Relaxed structures from a DFT study of B on Sc's site in Sc2O3 (Ia-3)

They can include metastable forms and reference structures, such as a clean host or a free molecule. Learned potentials proposed many of the starting structures, and made any amorphous part.

A periodic cell (BO48Sc31), relaxed in HSE06:
80
Lattice="0 0 -9.8336 0 9.8336 0 9.8336 0 0" pbc="T T T"
Sc 4.9 0.016 -9.799
Sc 2.552 7.725 -9.795
O 3.69 1.431 -9.089
O 6.311 3.624 -8.914
O 1.388 6.238 -8.873
O 8.525 8.54 -8.876
O 4.148 8.287 -8.74
O 8.918 1.384 -8.53
O 0.943 3.537 -8.548
O 5.904 6.286 -8.543
O 6.261 0.932 -8.442
O 3.628 4.036 -8.447
O 8.56 5.85 -8.448
O 1.457 8.911 -8.104
Sc 4.883 2.416 -7.749
Sc 9.805 7.315 -7.688
Sc 2.111 4.909 -7.387
Sc 7.017 4.911 -7.389
Sc 7.743 9.826 -7.374
Sc 4.876 7.407 -7.139
Sc 0.007 2.466 -7.045
B 2.046 9.394 -6.923
O 1.416 0.671 -6.333
O 8.57 3.955 -6.331
O 3.605 5.935 -6.314
O 6.127 8.897 -6.327
O 5.896 3.58 -6.223
O 0.908 6.25 -6.19
O 8.856 8.421 -6.179
O 3.035 8.693 -6.212
O 4.095 1.566 -6.089
O 8.506 1.284 -5.855
O 1.391 3.543 -5.881
O 6.297 6.224 -5.876
Sc 4.93 0.129 -4.974
Sc 2.537 2.095 -4.929
Sc 7.371 2.829 -4.943
Sc 4.921 4.943 -4.95
Sc 9.825 4.883 -4.902
Sc 2.394 7.016 -4.92
Sc 7.32 7.711 -4.914
Sc 9.789 9.806 -4.835
O 6.315 1.304 -4.018
O 3.529 3.648 -3.986
O 8.443 6.202 -3.971
O 1.379 8.526 -3.922
O 3.954 6.354 -3.661
O 5.826 8.482 -3.654
O 0.938 1.379 -3.649
O 8.885 3.518 -3.631
O 3.636 0.941 -3.52
O 6.21 3.993 -3.548
O 1.281 5.857 -3.544
O 8.535 8.874 -3.502
Sc 4.933 2.486 -2.81
Sc 9.829 7.365 -2.771
Sc 7.013 0.006 -2.451
Sc 2.824 4.934 -2.468
Sc 7.723 4.912 -2.458
Sc 2.121 0.004 -2.433
Sc 0.019 2.469 -2.111
Sc 4.919 7.407 -2.119
O 8.577 0.924 -1.369
O 1.3 3.995 -1.414
O 6.219 5.873 -1.399
O 3.633 8.903 -1.423
O 5.911 1.414 -1.329
O 4.001 3.571 -1.323
O 8.899 6.299 -1.287
O 0.953 8.46 -1.195
O 3.53 6.217 -0.96
O 6.356 8.546 -0.978
O 1.392 1.307 -0.944
O 8.465 3.623 -0.947
Sc 0.01 0.052 -0.004
Sc 7.37 2.112 -0.004
Sc 2.511 2.821 -0.007
Sc 0.02 4.918 -0.01
Sc 4.937 4.922 -0.011
Sc 7.386 7.035 -0.014

A periodic cell (BO48Sc31, charge -1, net moment 1 μB), relaxed in HSE06:
80
Lattice="0 0 -9.8336 0 9.8336 0 9.8336 0 0" pbc="T T T"
Sc 0.017 0.048 -9.817
Sc 4.903 0.018 -9.811
Sc 0.013 4.925 -9.824
Sc 7.396 7.039 -9.83
Sc 2.546 7.735 -9.78
O 3.704 1.446 -9.116
O 6.311 3.628 -8.919
O 1.402 6.235 -8.862
O 8.523 8.551 -8.872
O 4.159 8.29 -8.746
O 8.911 1.386 -8.532
O 0.941 3.53 -8.546
O 3.626 4.036 -8.451
O 5.902 6.29 -8.541
O 6.252 0.935 -8.448
O 8.564 5.856 -8.439
O 1.472 8.922 -8.127
Sc 4.88 2.42 -7.753
Sc 0.025 7.378 -7.635
Sc 2.096 4.894 -7.384
Sc 7.023 4.92 -7.387
Sc 7.715 9.822 -7.367
Sc 4.856 7.42 -7.129
Sc 0.012 2.433 -7.032
B 1.965 9.32 -6.835
O 1.437 0.731 -6.356
O 8.563 3.937 -6.328
O 3.58 5.943 -6.326
O 6.098 8.902 -6.329
O 5.895 3.585 -6.229
O 0.876 6.18 -6.194
O 8.745 8.384 -6.192
O 3.119 8.735 -6.182
O 4.103 1.593 -6.083
O 8.503 1.259 -5.873
O 1.382 3.535 -5.872
O 6.273 6.224 -5.875
Sc 4.883 0.11 -4.997
Sc 7.367 2.803 -4.954
Sc 4.9 4.95 -4.952
Sc 2.33 7.06 -4.981
Sc 2.518 2.091 -4.93
Sc 9.812 4.863 -4.894
Sc 7.298 7.704 -4.9
Sc 0.043 9.695 -4.935
O 6.303 1.295 -4.027
O 3.519 3.652 -3.988
O 8.424 6.18 -3.962
O 1.41 8.511 -3.834
O 0.949 1.364 -3.652
O 3.947 6.358 -3.667
O 5.811 8.486 -3.65
O 8.868 3.494 -3.627
O 6.201 3.989 -3.554
O 3.632 0.943 -3.516
O 1.262 5.855 -3.549
O 8.541 8.841 -3.507
Sc 4.929 2.48 -2.822
Sc 9.823 7.363 -2.752
Sc 7.028 0.001 -2.476
Sc 2.816 4.95 -2.484
Sc 7.714 4.902 -2.456
Sc 2.115 0.011 -2.423
Sc 0.022 2.451 -2.124
Sc 4.909 7.407 -2.123
O 8.581 0.919 -1.369
O 1.296 3.998 -1.417
O 6.216 5.872 -1.399
O 3.632 8.906 -1.416
O 5.918 1.416 -1.34
O 4.002 3.58 -1.331
O 8.893 6.292 -1.277
O 0.945 8.456 -1.166
O 3.524 6.222 -0.962
O 6.363 8.548 -0.984
O 1.388 1.313 -0.935
O 8.464 3.618 -0.945
Sc 7.373 2.109 -0.008
Sc 2.509 2.831 -0.016
Sc 4.934 4.929 -0.013

A periodic cell (BO48Sc31, charge -2), relaxed in HSE06:
80
Lattice="0 0 -9.8336 0 9.8336 0 9.8336 0 0" pbc="T T T"
Sc 0.07 0.152 -9.775
Sc 2.426 2.737 -9.764
Sc 4.909 4.9 -9.818
Sc 7.382 7.033 -9.818
Sc 2.543 7.738 -9.8
Sc 4.905 9.8 -9.776
O 3.72 1.405 -9.124
O 6.287 3.612 -8.908
O 1.389 6.279 -8.879
O 8.513 8.566 -8.87
O 4.094 8.28 -8.661
O 8.733 1.473 -8.574
O 0.894 3.634 -8.563
O 5.907 6.266 -8.534
O 6.209 0.899 -8.437
O 3.596 3.983 -8.439
O 8.562 5.865 -8.443
O 1.346 8.958 -8.221
B 1.395 0.426 -7.744
Sc 4.872 2.376 -7.743
Sc 9.82 7.344 -7.692
Sc 7.725 0.002 -7.385
Sc 2.105 4.92 -7.382
Sc 7.021 4.898 -7.381
Sc 0.058 2.41 -7.146
Sc 4.875 7.421 -7.015
O 1.334 0.705 -6.385
O 8.571 3.977 -6.322
O 3.623 5.806 -6.303
O 6.25 8.889 -6.316
O 5.91 3.539 -6.222
O 0.941 6.268 -6.194
O 8.896 8.412 -6.188
O 4.089 1.511 -6.105
O 8.513 1.27 -5.881
O 1.414 3.544 -5.909
O 6.314 6.199 -5.846
O 3.716 8.376 -5.623
Sc 2.55 2.068 -4.965
Sc 7.4 2.792 -4.953
Sc 4.905 9.831 -4.98
Sc 0.022 4.876 -4.929
Sc 4.935 4.89 -4.937
Sc 2.514 6.998 -4.901
Sc 7.365 7.705 -4.909
Sc 9.826 9.777 -4.881
O 6.362 1.283 -3.98
O 3.532 3.599 -3.986
O 8.475 6.193 -3.977
O 1.393 8.506 -3.943
O 0.95 1.365 -3.704
O 8.903 3.519 -3.647
O 4.015 6.245 -3.596
O 5.912 8.429 -3.605
O 3.644 0.926 -3.516
O 6.229 3.963 -3.539
O 1.303 5.827 -3.51
O 8.575 8.87 -3.513
Sc 4.934 2.433 -2.813
Sc 0.036 7.366 -2.777
Sc 7.728 4.918 -2.47
Sc 2.128 9.816 -2.468
Sc 7.042 9.828 -2.453
Sc 2.837 4.884 -2.442
Sc 0.015 2.464 -2.15
Sc 4.944 7.37 -2.11
O 8.578 0.972 -1.402
O 1.289 3.977 -1.393
O 6.221 5.846 -1.382
O 3.644 8.869 -1.424
O 5.885 1.362 -1.328
O 4.005 3.539 -1.312
O 8.889 6.322 -1.294
O 0.963 8.475 -1.224
O 1.408 1.315 -1.052
O 8.449 3.647 -0.969
O 3.526 6.2 -0.934
O 6.356 8.525 -0.949
Sc 7.326 2.125 -0.037
Sc 0.015 4.948 -0.03

A periodic cell (BO48Sc31, charge +1, net moment 1 μB), relaxed in HSE06:
80
Lattice="0 0 -9.8336 0 9.8336 0 9.8336 0 0" pbc="T T T"
Sc 7.387 2.137 -9.83
O 3.675 1.402 -9.072
O 6.31 3.655 -8.908
O 1.363 6.235 -8.887
O 8.539 8.549 -8.881
O 4.155 8.268 -8.685
O 0.937 3.541 -8.55
O 6.257 0.943 -8.455
O 8.917 1.388 -8.536
O 8.527 5.866 -8.451
O 5.832 6.367 -8.537
O 3.624 4.022 -8.444
O 1.52 8.899 -8.152
Sc 4.882 2.421 -7.734
Sc 9.796 7.312 -7.689
Sc 2.107 4.901 -7.388
Sc 7.017 4.91 -7.381
Sc 7.741 9.826 -7.379
Sc 0.004 2.469 -7.05
Sc 4.922 7.344 -6.996
B 2.084 9.382 -6.957
O 1.439 0.633 -6.35
O 8.564 3.96 -6.342
O 3.609 5.906 -6.284
O 3.098 8.675 -6.279
O 6.142 8.891 -6.309
O 5.898 3.579 -6.219
O 0.912 6.247 -6.198
O 8.864 8.422 -6.186
O 4.104 1.566 -6.081
O 8.513 1.282 -5.863
O 1.389 3.535 -5.889
O 6.294 6.22 -5.858
Sc 4.947 0.137 -4.965
Sc 2.535 2.088 -4.936
Sc 7.379 2.823 -4.942
Sc 4.914 4.912 -4.922
Sc 9.824 4.879 -4.908
Sc 2.389 7 -4.913
Sc 7.345 7.721 -4.899
Sc 9.806 9.804 -4.854
O 6.323 1.305 -4.007
O 3.522 3.639 -3.974
O 8.444 6.201 -3.975
O 1.397 8.522 -3.936
O 0.945 1.375 -3.66
O 8.883 3.521 -3.637
O 3.953 6.349 -3.648
O 5.835 8.482 -3.644
O 3.644 0.934 -3.516
O 6.207 3.988 -3.541
O 1.281 5.852 -3.548
O 8.546 8.878 -3.508
Sc 4.928 2.494 -2.813
Sc 9.823 7.357 -2.788
Sc 7.03 0.011 -2.463
Sc 2.815 4.926 -2.465
Sc 7.716 4.918 -2.458
Sc 2.124 0.013 -2.448
Sc 0.021 2.473 -2.127
Sc 4.917 7.41 -2.118
O 8.574 0.936 -1.372
O 1.295 3.995 -1.408
O 6.211 5.884 -1.387
O 3.623 8.901 -1.381
O 5.912 1.429 -1.326
O 3.997 3.573 -1.312
O 8.89 6.31 -1.289
O 0.941 8.451 -1.214
O 1.393 1.305 -0.955
O 8.461 3.629 -0.955
O 6.334 8.57 -0.962
O 3.514 6.233 -0.945
Sc 0.002 0.068 -0.015
Sc 4.931 0.118 -0.043
Sc 2.496 2.817 -0.004
Sc 0.002 4.912 -0.015
Sc 4.92 4.924 -0.007
Sc 7.384 7.057 -0.018
Sc 2.448 7.697 -0.032

A periodic cell (BO48Sc31, charge +4), relaxed in DD-RSH-CAM:
80
Lattice="0 0 -9.8336 0 9.8336 0 9.8336 0 0" pbc="T T T"
O 3.476 1.033 -8.918
O 6.237 3.613 -8.877
O 8.604 8.526 -8.867
O 1.33 6.393 -8.827
O 8.886 1.388 -8.587
O 0.896 3.624 -8.571
O 5.726 6.384 -8.562
O 3.786 8.631 -8.597
O 6.201 0.926 -8.494
O 8.435 5.816 -8.459
O 3.577 3.83 -8.446
O 2.938 9.727 -8.311
Sc 4.921 2.415 -7.701
Sc 9.645 7.176 -7.633
Sc 2.095 4.913 -7.37
Sc 6.934 4.892 -7.376
Sc 7.757 9.827 -7.38
Sc 9.741 2.554 -7.091
Sc 4.918 7.377 -6.993
B 2.881 0.138 -6.359
O 8.476 3.974 -6.334
O 3.583 5.938 -6.32
O 6.186 8.888 -6.309
O 1.577 0.554 -6.21
O 3.821 1.201 -6.246
O 5.783 3.464 -6.217
O 0.9 6.225 -6.188
O 8.865 8.419 -6.203
O 8.558 1.288 -5.903
O 1.331 3.529 -5.913
O 6.248 6.208 -5.892
O 3.376 8.728 -5.937
Sc 7.374 2.795 -4.928
Sc 4.882 4.919 -4.925
Sc 9.8 4.888 -4.896
Sc 2.382 7.015 -4.9
Sc 7.373 7.694 -4.922
Sc 0.011 9.771 -4.894
Sc 4.995 9.828 -4.86
Sc 2.407 2.147 -4.835
O 6.313 1.281 -4.012
O 3.507 3.626 -3.996
O 8.435 6.196 -3.977
O 1.384 8.515 -3.906
O 3.941 6.305 -3.656
O 0.938 1.379 -3.632
O 8.854 3.518 -3.641
O 6.184 3.974 -3.57
O 5.861 8.437 -3.643
O 3.633 0.955 -3.539
O 1.272 5.843 -3.544
O 8.547 8.868 -3.54
Sc 4.905 2.48 -2.824
Sc 9.807 7.351 -2.802
Sc 2.132 0.006 -2.46
Sc 2.787 4.895 -2.5
Sc 7.683 4.913 -2.478
Sc 7.055 9.831 -2.528
Sc 9.806 2.493 -2.151
Sc 4.934 7.325 -2.169
O 8.509 0.977 -1.436
O 1.265 3.99 -1.391
O 6.182 5.839 -1.365
O 3.669 8.837 -1.427
O 5.869 1.394 -1.334
O 3.922 3.496 -1.296
O 8.857 6.317 -1.296
O 0.954 8.469 -1.212
O 8.432 3.642 -0.955
O 3.502 6.164 -0.98
O 6.366 8.538 -0.983
O 1.346 1.299 -0.938
Sc 9.692 0.08 -0.156
Sc 2.468 7.616 -0.187
Sc 5.068 9.826 -0.164
Sc 2.344 2.85 -0.054
Sc 7.35 2.159 -0.012
Sc 4.881 4.87 -0.013
Sc 9.781 4.939 -0.046
Sc 7.354 7.013 -0.029

A periodic cell (BO48Sc31, charge +3, net moment 1 μB), relaxed in DD-RSH-CAM:
80
Lattice="0 0 -9.8336 0 9.8336 0 9.8336 0 0" pbc="T T T"
O 3.455 1.162 -8.887
O 6.242 3.598 -8.885
O 8.601 8.525 -8.862
O 1.328 6.385 -8.825
O 4.101 8.216 -8.72
O 8.88 1.383 -8.573
O 0.904 3.61 -8.56
O 6.191 0.922 -8.466
O 3.584 3.896 -8.451
O 8.462 5.807 -8.451
O 5.811 6.3 -8.54
O 2.796 0.097 -8.239
Sc 4.907 2.433 -7.709
Sc 9.649 7.179 -7.635
Sc 2.097 4.921 -7.365
Sc 6.953 4.878 -7.37
Sc 7.748 9.824 -7.37
Sc 9.784 2.51 -7.07
Sc 4.919 7.36 -7.007
B 2.856 0.192 -6.628
O 3.816 1.25 -6.289
O 8.499 3.951 -6.324
O 3.587 5.926 -6.3
O 6.186 8.878 -6.301
O 1.539 0.635 -6.232
O 5.794 3.467 -6.211
O 0.901 6.237 -6.184
O 8.864 8.416 -6.197
O 3.338 8.76 -6.064
O 8.545 1.279 -5.888
O 1.345 3.545 -5.899
O 6.274 6.187 -5.869
Sc 2.416 2.116 -4.859
Sc 7.371 2.788 -4.924
Sc 4.888 4.916 -4.916
Sc 9.806 4.886 -4.895
Sc 2.389 7.041 -4.922
Sc 7.364 7.699 -4.91
Sc 0.02 9.777 -4.898
Sc 4.94 9.832 -4.908
O 6.283 1.277 -4.02
O 3.51 3.619 -3.99
O 8.44 6.198 -3.966
O 1.386 8.522 -3.906
O 3.941 6.317 -3.658
O 3.62 0.945 -3.554
O 0.928 1.381 -3.63
O 8.855 3.52 -3.635
O 6.186 3.963 -3.554
O 5.831 8.447 -3.649
O 1.276 5.856 -3.549
O 8.536 8.871 -3.528
Sc 4.897 2.462 -2.816
Sc 9.81 7.358 -2.791
Sc 2.786 4.902 -2.504
Sc 7.686 4.912 -2.473
Sc 7.013 9.827 -2.509
Sc 2.12 0.011 -2.449
Sc 4.921 7.346 -2.157
Sc 9.805 2.491 -2.142
O 8.501 0.966 -1.426
O 1.262 3.998 -1.394
O 6.184 5.851 -1.375
O 3.647 8.868 -1.426
O 5.839 1.368 -1.31
O 3.926 3.504 -1.294
O 8.86 6.311 -1.289
O 0.954 8.477 -1.197
O 3.502 6.174 -0.985
O 6.341 8.536 -0.965
O 1.341 1.315 -0.941
O 8.428 3.634 -0.948
Sc 9.706 0.086 -0.142
Sc 2.507 7.635 -0.134
Sc 4.992 9.792 -0.069
Sc 7.331 2.134 -0.01
Sc 2.364 2.854 -0.039
Sc 4.892 4.88 -0.009
Sc 9.787 4.931 -0.037
Sc 7.351 7.01 -0.022

A periodic cell (BO48Sc31, charge +2), relaxed in DD-RSH-CAM:
80
Lattice="0 0 -9.8336 0 9.8336 0 9.8336 0 0" pbc="T T T"
O 3.755 1.517 -9.247
O 6.248 3.628 -8.907
O 8.624 8.539 -8.862
O 1.31 6.361 -8.837
O 8.9 1.393 -8.578
O 0.906 3.61 -8.565
O 6.246 0.922 -8.47
O 3.579 4.029 -8.453
O 8.449 5.825 -8.45
O 5.774 6.384 -8.547
O 3.791 8.511 -8.467
O 2.615 9.207 -7.996
Sc 4.846 2.389 -7.813
Sc 9.662 7.188 -7.634
Sc 2.087 4.925 -7.379
Sc 6.931 4.882 -7.38
Sc 7.755 9.825 -7.383
Sc 9.766 2.539 -7.093
Sc 4.909 7.364 -6.974
B 2.829 9.788 -6.596
O 3.793 1.096 -6.391
O 8.489 3.965 -6.341
O 3.58 5.917 -6.286
O 6.2 8.872 -6.305
O 1.544 0.485 -6.215
O 5.784 3.469 -6.228
O 0.898 6.232 -6.177
O 8.861 8.405 -6.19
O 8.556 1.281 -5.901
O 1.344 3.507 -5.911
O 6.258 6.191 -5.869
O 3.42 8.654 -5.827
Sc 2.439 2.056 -4.915
Sc 7.355 2.791 -4.949
Sc 4.879 4.891 -4.936
Sc 9.807 4.879 -4.896
Sc 2.405 7.021 -4.885
Sc 7.365 7.695 -4.909
Sc 0.018 9.763 -4.892
Sc 4.955 9.829 -4.915
O 6.298 1.286 -4.032
O 3.501 3.597 -4.029
O 8.438 6.189 -3.965
O 1.374 8.51 -3.874
O 0.946 1.382 -3.656
O 3.632 0.946 -3.56
O 8.851 3.518 -3.646
O 6.19 3.968 -3.564
O 3.951 6.299 -3.635
O 5.843 8.45 -3.644
O 1.263 5.846 -3.547
O 8.532 8.86 -3.524
Sc 4.905 2.478 -2.824
Sc 9.81 7.357 -2.784
Sc 7.014 0 -2.494
Sc 2.798 4.913 -2.5
Sc 7.681 4.913 -2.468
Sc 2.125 0.018 -2.442
Sc 0 2.499 -2.149
Sc 4.916 7.382 -2.132
O 8.522 0.97 -1.433
O 5.901 1.405 -1.352
O 3.97 3.606 -1.358
O 1.267 4.014 -1.418
O 6.192 5.883 -1.373
O 3.633 8.877 -1.378
O 8.855 6.317 -1.288
O 0.948 8.479 -1.186
O 1.344 1.324 -0.966
O 8.441 3.639 -0.96
O 3.496 6.228 -0.957
O 6.329 8.557 -0.962
Sc 4.929 0.1 -0.061
Sc 9.728 0.11 -0.143
Sc 2.47 7.676 -0.085
Sc 7.343 2.146 -0.017
Sc 2.462 2.856 -0.044
Sc 4.883 4.922 -0.01
Sc 9.805 4.93 -0.042
Sc 7.35 7.054 -0.019

A periodic cell (BO48Sc31), relaxed in DD-RSH-CAM:
80
Lattice="0 0 -9.8336 0 9.8336 0 9.8336 0 0" pbc="T T T"
Sc 4.906 0.016 -9.806
Sc 2.55 7.72 -9.794
O 3.713 1.446 -9.104
O 6.305 3.623 -8.911
O 1.384 6.238 -8.869
O 8.53 8.543 -8.869
O 4.145 8.293 -8.74
O 8.917 1.375 -8.524
O 0.947 3.545 -8.545
O 3.621 4.032 -8.453
O 8.556 5.856 -8.454
O 5.909 6.282 -8.536
O 6.262 0.933 -8.448
O 1.456 8.898 -8.087
Sc 4.888 2.421 -7.75
Sc 9.809 7.317 -7.686
Sc 2.113 4.91 -7.386
Sc 7.021 4.912 -7.386
Sc 7.734 9.826 -7.372
Sc 4.875 7.405 -7.142
Sc 0.005 2.469 -7.047
B 2.036 9.381 -6.912
O 1.419 0.655 -6.322
O 8.571 3.951 -6.324
O 3.604 5.937 -6.307
O 6.123 8.892 -6.317
O 5.902 3.587 -6.23
O 0.911 6.243 -6.193
O 8.85 8.428 -6.184
O 3.021 8.682 -6.212
O 4.096 1.565 -6.096
O 8.513 1.285 -5.862
O 1.385 3.533 -5.886
O 6.288 6.229 -5.876
Sc 4.933 0.134 -4.972
Sc 4.918 4.936 -4.953
Sc 2.539 2.094 -4.932
Sc 7.369 2.824 -4.947
Sc 9.828 4.885 -4.903
Sc 2.393 7.021 -4.925
Sc 7.326 7.71 -4.916
Sc 9.795 9.805 -4.838
O 6.309 1.305 -4.017
O 3.532 3.644 -3.981
O 8.448 6.204 -3.964
O 1.374 8.522 -3.913
O 3.955 6.348 -3.658
O 5.831 8.487 -3.654
O 0.943 1.371 -3.646
O 8.879 3.524 -3.63
O 6.213 3.986 -3.552
O 1.287 5.863 -3.553
O 3.629 0.938 -3.527
O 8.534 8.874 -3.508
Sc 4.927 2.48 -2.811
Sc 9.829 7.368 -2.773
Sc 7.017 0.006 -2.454
Sc 2.821 4.936 -2.471
Sc 7.721 4.915 -2.458
Sc 2.117 0.006 -2.427
Sc 0.022 2.469 -2.116
Sc 4.921 7.41 -2.119
O 8.575 0.928 -1.363
O 1.303 3.994 -1.408
O 6.223 5.877 -1.387
O 3.628 8.899 -1.417
O 5.92 1.41 -1.333
O 4.001 3.584 -1.329
O 8.895 6.297 -1.288
O 0.956 8.464 -1.194
O 8.471 3.619 -0.951
O 3.534 6.224 -0.967
O 6.354 8.547 -0.984
O 1.384 1.313 -0.942
Sc 0.008 0.051 -0.007
Sc 7.37 2.113 0
Sc 2.513 2.823 -0.014
Sc 0.019 4.919 -0.01
Sc 4.931 4.928 -0.006
Sc 7.386 7.043 -0.011

A periodic cell (BO48Sc31, charge -1, net moment 1 μB), relaxed in DD-RSH-CAM:
80
Lattice="0 0 -9.8336 0 9.8336 0 9.8336 0 0" pbc="T T T"
Sc 0.016 0.048 -9.819
Sc 4.91 0.016 -9.818
Sc 0.013 4.926 -9.824
Sc 7.395 7.045 -9.826
Sc 2.544 7.731 -9.78
O 3.727 1.46 -9.132
O 6.307 3.627 -8.916
O 1.398 6.236 -8.858
O 8.529 8.552 -8.866
O 4.157 8.293 -8.748
O 6.255 0.938 -8.454
O 8.909 1.378 -8.528
O 0.943 3.537 -8.544
O 3.62 4.034 -8.456
O 5.907 6.283 -8.535
O 8.561 5.862 -8.446
O 1.473 8.91 -8.115
Sc 4.884 2.427 -7.757
Sc 0.029 7.38 -7.63
Sc 2.098 4.894 -7.383
Sc 7.028 4.921 -7.384
Sc 7.708 9.821 -7.367
Sc 4.857 7.421 -7.132
Sc 0.014 2.433 -7.036
B 1.952 9.305 -6.821
O 1.437 0.717 -6.343
O 8.563 3.929 -6.32
O 3.578 5.946 -6.321
O 6.093 8.9 -6.318
O 5.9 3.593 -6.237
O 0.879 6.172 -6.197
O 8.737 8.391 -6.195
O 3.113 8.726 -6.181
O 4.106 1.594 -6.09
O 8.509 1.259 -5.88
O 1.377 3.525 -5.875
O 6.265 6.227 -5.874
Sc 4.883 0.115 -4.994
Sc 7.363 2.8 -4.956
Sc 4.897 4.944 -4.954
Sc 2.328 7.068 -4.987
Sc 2.52 2.088 -4.934
Sc 9.813 4.862 -4.894
Sc 7.301 7.7 -4.901
Sc 0.044 9.695 -4.933
O 6.298 1.295 -4.027
O 3.521 3.648 -3.984
O 8.429 6.181 -3.953
O 1.405 8.51 -3.827
O 3.948 6.352 -3.665
O 5.816 8.49 -3.65
O 0.952 1.357 -3.647
O 8.861 3.499 -3.625
O 6.205 3.983 -3.558
O 1.266 5.862 -3.559
O 3.625 0.942 -3.522
O 8.54 8.84 -3.513
Sc 4.925 2.476 -2.824
Sc 9.824 7.365 -2.755
Sc 7.03 0.001 -2.478
Sc 7.712 4.903 -2.454
Sc 2.814 4.953 -2.488
Sc 2.112 0.014 -2.417
Sc 0.021 2.451 -2.125
Sc 4.908 7.41 -2.124
O 8.578 0.921 -1.364
O 1.299 3.997 -1.412
O 6.219 5.877 -1.387
O 3.629 8.904 -1.411
O 5.927 1.411 -1.345
O 4 3.592 -1.339
O 8.89 6.292 -1.278
O 0.948 8.461 -1.166
O 3.53 6.227 -0.967
O 6.361 8.547 -0.991
O 1.38 1.321 -0.934
O 8.471 3.616 -0.947
Sc 7.374 2.111 -0.008
Sc 2.51 2.833 -0.022
Sc 4.93 4.933 -0.01

A periodic cell (BO48Sc31, charge -2), relaxed in DD-RSH-CAM:
80
Lattice="0 0 -9.8336 0 9.8336 0 9.8336 0 0" pbc="T T T"
Sc 0.067 0.15 -9.781
Sc 2.429 2.735 -9.77
Sc 4.908 4.904 -9.815
Sc 7.378 7.036 -9.815
Sc 2.547 7.736 -9.798
Sc 4.91 9.798 -9.783
O 3.749 1.424 -9.146
O 6.283 3.61 -8.906
O 1.384 6.285 -8.879
O 8.515 8.563 -8.867
O 4.091 8.288 -8.653
O 8.734 1.469 -8.572
O 0.894 3.64 -8.562
O 8.562 5.871 -8.452
O 5.909 6.259 -8.526
O 6.212 0.899 -8.442
O 3.59 3.983 -8.445
O 1.328 8.957 -8.21
B 1.387 0.415 -7.728
Sc 4.876 2.379 -7.748
Sc 9.821 7.346 -7.684
Sc 7.725 0.002 -7.386
Sc 2.103 4.92 -7.384
Sc 7.027 4.899 -7.381
Sc 0.057 2.413 -7.15
Sc 4.878 7.421 -7.01
O 1.321 0.694 -6.378
O 8.572 3.971 -6.318
O 3.615 5.809 -6.295
O 6.252 8.891 -6.311
O 5.913 3.547 -6.231
O 0.942 6.258 -6.197
O 8.89 8.417 -6.188
O 4.088 1.508 -6.109
O 8.513 1.274 -5.886
O 1.41 3.537 -5.912
O 6.307 6.203 -5.852
O 3.732 8.367 -5.612
Sc 2.551 2.07 -4.963
Sc 7.398 2.793 -4.956
Sc 4.908 9.832 -4.976
Sc 0.02 4.878 -4.93
Sc 4.934 4.888 -4.939
Sc 2.51 7 -4.898
Sc 7.367 7.702 -4.912
Sc 9.826 9.776 -4.883
O 6.356 1.287 -3.977
O 3.539 3.594 -3.984
O 8.479 6.195 -3.971
O 1.387 8.503 -3.937
O 0.954 1.359 -3.699
O 8.901 3.523 -3.643
O 4.01 6.237 -3.594
O 5.918 8.434 -3.605
O 3.64 0.929 -3.522
O 6.231 3.958 -3.547
O 1.306 5.829 -3.515
O 8.57 8.868 -3.52
Sc 4.934 2.431 -2.809
Sc 0.032 7.367 -2.78
Sc 7.724 4.918 -2.471
Sc 2.13 9.816 -2.468
Sc 7.043 9.825 -2.455
Sc 2.838 4.884 -2.444
Sc 0.017 2.462 -2.147
Sc 4.943 7.372 -2.112
O 8.577 0.97 -1.397
O 1.294 3.975 -1.388
O 6.224 5.853 -1.375
O 3.64 8.866 -1.418
O 5.897 1.355 -1.332
O 4.002 3.551 -1.316
O 8.886 6.318 -1.296
O 0.967 8.479 -1.223
O 1.403 1.316 -1.055
O 8.454 3.645 -0.976
O 6.35 8.522 -0.954
O 3.53 6.206 -0.938
Sc 7.329 2.127 -0.037
Sc 0.014 4.947 -0.03

A periodic cell (BO48Sc31, charge +1, net moment 1 μB), relaxed in DD-RSH-CAM:
80
Lattice="0 0 -9.8336 0 9.8336 0 9.8336 0 0" pbc="T T T"
Sc 7.385 2.136 -9.829
O 3.698 1.429 -9.092
O 6.309 3.651 -8.906
O 1.36 6.237 -8.886
O 8.542 8.552 -8.875
O 4.15 8.278 -8.685
O 0.938 3.549 -8.551
O 6.259 0.945 -8.46
O 8.915 1.384 -8.534
O 3.615 4.027 -8.451
O 8.526 5.868 -8.454
O 5.844 6.351 -8.531
O 1.521 8.884 -8.131
Sc 4.885 2.429 -7.741
Sc 9.798 7.313 -7.689
Sc 2.104 4.898 -7.385
Sc 7.018 4.909 -7.382
Sc 7.736 9.829 -7.378
Sc 0 2.475 -7.054
Sc 4.925 7.339 -7.003
B 2.076 9.363 -6.939
O 1.442 0.61 -6.331
O 8.563 3.957 -6.335
O 3.606 5.909 -6.28
O 3.085 8.661 -6.27
O 6.139 8.888 -6.3
O 5.903 3.586 -6.225
O 0.915 6.24 -6.202
O 8.857 8.426 -6.192
O 4.106 1.567 -6.09
O 8.522 1.286 -5.869
O 1.385 3.521 -5.89
O 6.282 6.229 -5.862
Sc 4.949 0.143 -4.962
Sc 2.543 2.087 -4.935
Sc 7.378 2.821 -4.945
Sc 4.912 4.91 -4.927
Sc 9.827 4.88 -4.909
Sc 2.386 7.003 -4.914
Sc 7.348 7.72 -4.902
Sc 9.808 9.798 -4.855
O 6.323 1.307 -4.005
O 3.527 3.639 -3.971
O 8.45 6.205 -3.969
O 1.389 8.519 -3.927
O 0.95 1.365 -3.655
O 8.878 3.527 -3.635
O 1.284 5.854 -3.555
O 3.953 6.343 -3.646
O 5.841 8.487 -3.646
O 3.638 0.931 -3.519
O 6.209 3.984 -3.545
O 8.54 8.874 -3.511
Sc 4.923 2.491 -2.816
Sc 9.825 7.359 -2.789
Sc 7.028 0.006 -2.463
Sc 2.815 4.933 -2.466
Sc 7.714 4.922 -2.456
Sc 2.124 0.011 -2.442
Sc 0.022 2.472 -2.129
Sc 4.917 7.415 -2.124
O 8.569 0.938 -1.369
O 1.298 3.994 -1.406
O 6.212 5.891 -1.377
O 3.621 8.898 -1.377
O 5.914 1.425 -1.331
O 3.996 3.588 -1.323
O 8.889 6.306 -1.295
O 0.945 8.454 -1.208
O 1.384 1.31 -0.955
O 8.466 3.625 -0.958
O 6.329 8.563 -0.962
O 3.523 6.243 -0.944
Sc 4.937 0.121 -0.051
Sc 9.83 0.07 -0.018
Sc 2.499 2.823 -0.013
Sc 0.001 4.916 -0.015
Sc 4.921 4.925 -0.004
Sc 7.388 7.056 -0.014
Sc 2.447 7.7 -0.026
